Cd4HgTe5 (I-4)

The starting structure is that of CdTe (F-43m), with 1/5 of the Cd replaced by Hg in one ordered arrangement.

Our DFT code relaxed the cell in PBEsol, with our DFT code's soft PAW datasets, plane waves to 420 eV, Gaussian smearing of 0.02 eV. That geometry also served for the hybrid PBE0@PBE (GPAW). A copy was also relaxed with the machine-learned potential PET-MAD-S 1.6.

Computing times, on virtual CPUs of a shared Intel Xeon (Granite Rapids) server
Method | k-points | One run
PBEsol (our DFT code) | 4×4×4 | 80 s on 2 CPUs
r2SCAN+D4 (our DFT code) | 4×4×4 | 90 s on 1 CPU
PBE0@PBE (GPAW) | 3×3×3 | not given
PET-MAD-S 1.6 | n/a | under 1 s on 1 CPU
One run is the wall time to compute the 10-atom cell from scratch, at fixed geometry with those k-points, plus any analysis of its bands, orbitals and charges, which differs between methods.

Spin-orbit coupling is left out of the properties listed below, though the crystal holds Hg and Te.

The crystal is tetragonal (I-4). Its primitive cell in POSCAR format:
Cd4HgTe5
1.0
5.1333 -5.1333 -3.2462
-5.1333 5.1333 -3.2462
5.1333 5.1333 3.2462
Cd Te Hg
4 5 1
Direct
0.1503 0.4501 0.1
0.3501 0.0503 0.9
0.5499 0.6499 0.7001
0.9497 0.8497 0.2999
0.2989 0.8991 0.1992
0.5 0.5 0
0.6999 0.0997 0.8008
0.9003 0.7011 0.6002
0.1009 0.3001 0.3998
0.75 0.25 0.5

Cd has 4 Te at 2.81 Å; Hg has 4 Te at 2.82 Å.

At 0 K, PET-MAD-S 1.6 finds no imaginary vibration in a supercell of 80 atoms.

Property | Method and value
Band gap (eV) | PBEsol gives 0.35, PBE0@PBE gives 1.77
Formation energy (eV/atom) | PBEsol gives −0.333, PET-MAD-S 1.6 gives −0.506
Volume per atom (Å³) | PBEsol gives 34.22, PET-MAD-S 1.6 gives 35.26
Bulk modulus (GPa) | PET-MAD-S 1.6 gives 37

In PBEsol the gap is direct; the valence edge is mainly Te p; the conduction edge is mainly Cd s and Te s.

The measured band gap is 1.05 eV at 300 K (Kosyachenko et al., 2007; on samples of about this composition whose sites are disordered), while PBE0@PBE gives 1.77 eV.